Relaxed structures: MgCo2BiO6

One point defect at a time was put into MgCo2BiO6: Co-on-Mg antisite; Co vacancy (site 1 of 2); Bi vacancy. The perfect cell has 40 atoms. Its lattice was held, and the atoms relaxed.

MgCo2BiO6 (R3), relaxed in r2SCAN+rVV10:
{"group": "R3", "cell": {"a": 5.17, "c": 12.894}, "sites": [["Bi", "3a", 0, 0, 0.0162], ["Co", "3a", 0, 0, 0.2865], ["Co", "3a", 0, 0, 0.7902], ["Mg", "3a", 0, 0, 0.5022], ["O", "9b", 0.0148, 0.6214, 0.548], ["O", "9b", 0.0175, 0.4249, 0.0496]]}

A neutral Co-on-Mg antisite in MgCo2BiO6 (R3), 40-atom cell, spin-polarized, relaxed in r2SCAN:
{"group": "R3", "cell": {"a": 10.352, "c": 12.982}, "sites": [["Bi", "3a", 0, 0, 0.9862], ["Bi", "9b", 0.1663, 0.3343, 0.3183], ["Co", "3a", 0, 0, 0.21], ["Co", "3a", 0, 0, 0.5041], ["Co", "3a", 0, 0, 0.7218], ["Co", "9b", 0.002, 0.5007, 0.2083], ["Co", "9b", 0.1653, 0.8307, 0.0463], ["Mg", "9b", 0.1669, 0.3352, 0.8322], ["O", "9b", 0.004, 0.189, 0.4531], ["O", "9b", 0.0079, 0.797, 0.9487], ["O", "9b", 0.0091, 0.2981, 0.951], ["O", "9b", 0.0099, 0.6964, 0.4499], ["O", "9b", 0.024, 0.16, 0.1189], ["O", "9b", 0.0371, 0.876, 0.6139], ["O", "9b", 0.1758, 0.1322, 0.2825], ["O", "9b", 0.1808, 0.4842, 0.4524]]}

A neutral Co-on-Mg antisite in MgCo2BiO6 (R3), 40-atom cell, spin-polarized, relaxed in PBEsol (doubtful):
{"group": "R3", "cell": {"a": 10.368, "c": 12.848}, "sites": [["Bi", "3a", 0, 0, 0.985], ["Bi", "9b", 0.0016, 0.4998, 0.9805], ["Co", "3a", 0, 0, 0.2125], ["Co", "3a", 0, 0, 0.5042], ["Co", "3a", 0, 0, 0.7159], ["Co", "9b", 0.1658, 0.8324, 0.5434], ["Co", "9b", 0.166, 0.8308, 0.0486], ["Mg", "9b", 0.0002, 0.499, 0.4976], ["O", "9b", 0.0038, 0.1877, 0.454], ["O", "9b", 0.0081, 0.2937, 0.9514], ["O", "9b", 0.0088, 0.796, 0.9497], ["O", "9b", 0.0094, 0.6971, 0.4508], ["O", "9b", 0.0258, 0.1609, 0.12], ["O", "9b", 0.038, 0.8829, 0.6139], ["O", "9b", 0.1762, 0.0312, 0.7846], ["O", "9b", 0.1775, 0.128, 0.2823]]}

A neutral Co-on-Mg antisite in MgCo2BiO6 (R3), 40-atom cell, spin-polarized, relaxed in r2SCAN+rVV10 (doubtful):
{"group": "R3", "cell": {"a": 10.339, "c": 12.894}, "sites": [["Bi", "3a", 0, 0, 0.9895], ["Bi", "9b", 0.0004, 0.4996, 0.9869], ["Co", "3a", 0, 0, 0.2078], ["Co", "3a", 0, 0, 0.5006], ["Co", "3a", 0, 0, 0.7203], ["Co", "9b", 0.1658, 0.8315, 0.0533], ["Co", "9b", 0.1667, 0.8332, 0.54], ["Mg", "9b", 0.1662, 0.3335, 0.8335], ["O", "9b", 0.0034, 0.8026, 0.9471], ["O", "9b", 0.0036, 0.3008, 0.948], ["O", "9b", 0.0111, 0.6509, 0.1177], ["O", "9b", 0.0134, 0.1522, 0.1186], ["O", "9b", 0.0138, 0.1905, 0.4536], ["O", "9b", 0.0311, 0.8693, 0.6128], ["O", "9b", 0.171, 0.1342, 0.2813], ["O", "9b", 0.1775, 0.4836, 0.4504]]}

A neutral Co vacancy (site 1 of 2) in MgCo2BiO6 (R3), 40-atom cell, relaxed in r2SCAN:
{"group": "R3", "cell": {"a": 10.352, "c": 12.982}, "sites": [["Bi", "3a", 0, 0, 0.9783], ["Bi", "9b", 0.1776, 0.3559, 0.3295], ["Co", "3a", 0, 0, 0.2078], ["Co", "9b", 0.0031, 0.4991, 0.2086], ["Co", "9b", 0.1664, 0.8296, 0.0452], ["Mg", "3a", 0, 0, 0.5087], ["Mg", "9b", 0.1675, 0.8313, 0.8311], ["O", "9b", 0.0056, 0.1905, 0.4496], ["O", "9b", 0.0082, 0.7983, 0.9487], ["O", "9b", 0.0102, 0.6965, 0.4498], ["O", "9b", 0.0127, 0.3096, 0.9498], ["O", "9b", 0.0194, 0.1568, 0.113], ["O", "9b", 0.0405, 0.8734, 0.6139], ["O", "9b", 0.1748, 0.1463, 0.2813], ["O", "9b", 0.1773, 0.4808, 0.459]]}

A neutral Co vacancy (site 1 of 2) in MgCo2BiO6 (R3), 40-atom cell, relaxed in PBEsol:
{"group": "R3", "cell": {"a": 10.368, "c": 12.848}, "sites": [["Bi", "3a", 0, 0, 0.9707], ["Bi", "9b", 0.1791, 0.8197, 0.3254], ["Co", "3a", 0, 0, 0.2085], ["Co", "9b", 0.0023, 0.4962, 0.2099], ["Co", "9b", 0.1664, 0.8301, 0.0467], ["Mg", "3a", 0, 0, 0.5078], ["Mg", "9b", 0.1671, 0.8302, 0.8293], ["O", "9b", 0.0034, 0.1918, 0.4505], ["O", "9b", 0.007, 0.7944, 0.9489], ["O", "9b", 0.0095, 0.699, 0.4512], ["O", "9b", 0.0148, 0.3067, 0.9497], ["O", "9b", 0.0209, 0.1563, 0.1119], ["O", "9b", 0.0521, 0.8828, 0.6168], ["O", "9b", 0.1745, 0.1415, 0.2805], ["O", "9b", 0.1807, 0.4832, 0.4612]]}

A neutral Co vacancy (site 1 of 2) in MgCo2BiO6 (R3), 40-atom cell, relaxed in r2SCAN+rVV10:
{"group": "R3", "cell": {"a": 10.339, "c": 12.894}, "sites": [["Bi", "3a", 0, 0, 0.976], ["Bi", "9b", 0.1777, 0.3557, 0.3285], ["Co", "3a", 0, 0, 0.2074], ["Co", "9b", 0.003, 0.4988, 0.209], ["Co", "9b", 0.1664, 0.8298, 0.0454], ["Mg", "3a", 0, 0, 0.5089], ["Mg", "9b", 0.1672, 0.8312, 0.83], ["O", "9b", 0.0053, 0.1905, 0.4501], ["O", "9b", 0.0081, 0.7979, 0.9489], ["O", "9b", 0.0099, 0.6968, 0.4502], ["O", "9b", 0.013, 0.3096, 0.9498], ["O", "9b", 0.0192, 0.1566, 0.1127], ["O", "9b", 0.0417, 0.8744, 0.6152], ["O", "9b", 0.1746, 0.1458, 0.2813], ["O", "9b", 0.1781, 0.4815, 0.4591]]}

A neutral Bi vacancy in MgCo2BiO6 (R3), 40-atom cell, spin-polarized, relaxed in r2SCAN:
{"group": "R3", "cell": {"a": 10.352, "c": 12.982}, "sites": [["Bi", "9b", 0.0086, 0.499, 0.986], ["Co", "3a", 0, 0, 0.2021], ["Co", "3a", 0, 0, 0.7109], ["Co", "9b", 0.0167, 0.513, 0.7119], ["Co", "9b", 0.1623, 0.8219, 0.5449], ["Mg", "3a", 0, 0, 0.4936], ["Mg", "9b", 0.006, 0.4979, 0.4992], ["O", "9b", 0.0096, 0.689, 0.4456], ["O", "9b", 0.0098, 0.2, 0.4502], ["O", "9b", 0.0133, 0.8098, 0.9468], ["O", "9b", 0.0245, 0.867, 0.6115], ["O", "9b", 0.0339, 0.1772, 0.1379], ["O", "9b", 0.0433, 0.3763, 0.6209], ["O", "9b", 0.1751, 0.0317, 0.7787], ["O", "9b", 0.1784, 0.1336, 0.286]]}

A neutral Bi vacancy in MgCo2BiO6 (R3), 40-atom cell, spin-polarized, relaxed in PBEsol (doubtful):
{"group": "R3", "cell": {"a": 10.368, "c": 12.848}, "sites": [["Bi", "9b", 0.0083, 0.4991, 0.9822], ["Co", "3a", 0, 0, 0.2018], ["Co", "3a", 0, 0, 0.7129], ["Co", "9b", 0.0179, 0.5138, 0.7122], ["Co", "9b", 0.1635, 0.8213, 0.5471], ["Mg", "3a", 0, 0, 0.4922], ["Mg", "9b", 0.0057, 0.4975, 0.4973], ["O", "9b", 0.001, 0.2868, 0.9535], ["O", "9b", 0.0081, 0.6893, 0.4466], ["O", "9b", 0.0082, 0.2023, 0.4518], ["O", "9b", 0.0126, 0.8087, 0.9473], ["O", "9b", 0.0309, 0.8724, 0.6124], ["O", "9b", 0.0347, 0.1751, 0.1365], ["O", "9b", 0.1741, 0.0328, 0.7797], ["O", "9b", 0.1781, 0.1288, 0.2864]]}

A neutral Bi vacancy in MgCo2BiO6 (R3), 40-atom cell, spin-polarized, relaxed in r2SCAN+rVV10:
{"group": "R3", "cell": {"a": 10.339, "c": 12.894}, "sites": [["Bi", "9b", 0.0084, 0.4987, 0.9844], ["Co", "3a", 0, 0, 0.2028], ["Co", "3a", 0, 0, 0.7109], ["Co", "9b", 0.016, 0.5126, 0.7121], ["Co", "9b", 0.1626, 0.8216, 0.5449], ["Mg", "3a", 0, 0, 0.4927], ["Mg", "9b", 0.0062, 0.498, 0.4984], ["O", "9b", 0.0095, 0.2001, 0.4504], ["O", "9b", 0.0098, 0.6891, 0.4457], ["O", "9b", 0.0133, 0.8106, 0.9472], ["O", "9b", 0.025, 0.8674, 0.6115], ["O", "9b", 0.0346, 0.178, 0.1388], ["O", "9b", 0.0439, 0.3768, 0.6213], ["O", "9b", 0.1751, 0.0317, 0.7787], ["O", "9b", 0.1786, 0.1333, 0.2864]]}
